Relaxed structures: Rb2WBr6

In Rb2WBr6, every Br atom was replaced by Cl or I. Each began in the structure of Rb2WBr6, and the atoms and the lattice relaxed within its symmetry.

Rb2WBr6 (Fm-3m), relaxed in PBE (Quantum ESPRESSO):
{"group": "Fm-3m", "cell": {"a": 10.73}, "sites": [["Br", "24e", 0, 0, 0.2372], ["Rb", "8c", 0.25, 0.25, 0.25], ["W", "4a", 0, 0, 0]]}

Rb2WBr6 (Fm-3m), relaxed in rev-vdW-DF2 (VASP):
{"group": "Fm-3m", "cell": {"a": 10.363}, "sites": [["Br", "24e", 0, 0, 0.2444], ["Rb", "8c", 0.25, 0.25, 0.25], ["W", "4a", 0, 0, 0]]}

Rb2WBr6 (Fm-3m), relaxed in PBEsol (CP2K):
{"group": "Fm-3m", "cell": {"a": 10.407}, "sites": [["Br", "24e", 0, 0, 0.2426], ["Rb", "8c", 0.25, 0.25, 0.25], ["W", "4a", 0, 0, 0]]}

Rb2WCl6 (Fm-3m), relaxed in PBE (Quantum ESPRESSO):
{"group": "Fm-3m", "cell": {"a": 10.197}, "sites": [["Cl", "24e", 0, 0, 0.234], ["Rb", "8c", 0.25, 0.25, 0.25], ["W", "4a", 0, 0, 0]]}

Rb2WCl6 (Fm-3m), relaxed in rev-vdW-DF2 (VASP):
{"group": "Fm-3m", "cell": {"a": 9.822}, "sites": [["Cl", "24e", 0, 0, 0.242], ["Rb", "8c", 0.25, 0.25, 0.25], ["W", "4a", 0, 0, 0]]}

Rb2WI6 (Fm-3m), relaxed in rev-vdW-DF2 (VASP):
{"group": "Fm-3m", "cell": {"a": 11.178}, "sites": [["I", "24e", 0, 0, 0.2454], ["Rb", "8c", 0.25, 0.25, 0.25], ["W", "4a", 0, 0, 0]]}

Rb2WI6 (Fm-3m), relaxed in r2SCAN (VASP):
{"group": "Fm-3m", "cell": {"a": 11.376}, "sites": [["I", "24e", 0, 0, 0.2414], ["Rb", "8c", 0.25, 0.25, 0.25], ["W", "4a", 0, 0, 0]]}

Rb2WI6 (Fm-3m), relaxed in PBEsol (CP2K):
{"group": "Fm-3m", "cell": {"a": 11.224}, "sites": [["I", "24e", 0, 0, 0.2444], ["Rb", "8c", 0.25, 0.25, 0.25], ["W", "4a", 0, 0, 0]]}

Rb2WCl6 (Fm-3m), held on the lattice of Rb2WBr6, relaxed in PBE (Quantum ESPRESSO):
{"group": "Fm-3m", "cell": {"a": 10.73}, "sites": [["Cl", "24e", 0, 0, 0.2231], ["Rb", "8c", 0.25, 0.25, 0.25], ["W", "4a", 0, 0, 0]]}

Rb2WCl6 (Fm-3m), held on the lattice of Rb2WBr6, relaxed in rev-vdW-DF2 (VASP):
{"group": "Fm-3m", "cell": {"a": 10.363}, "sites": [["Cl", "24e", 0, 0, 0.2306], ["Rb", "8c", 0.25, 0.25, 0.25], ["W", "4a", 0, 0, 0]]}

Rb2WCl6 (Fm-3m), held on the lattice of Rb2WBr6, relaxed in PBEsol (CP2K):
{"group": "Fm-3m", "cell": {"a": 10.408}, "sites": [["Cl", "24e", 0, 0, 0.2275], ["Rb", "8c", 0.25, 0.25, 0.25], ["W", "4a", 0, 0, 0]]}
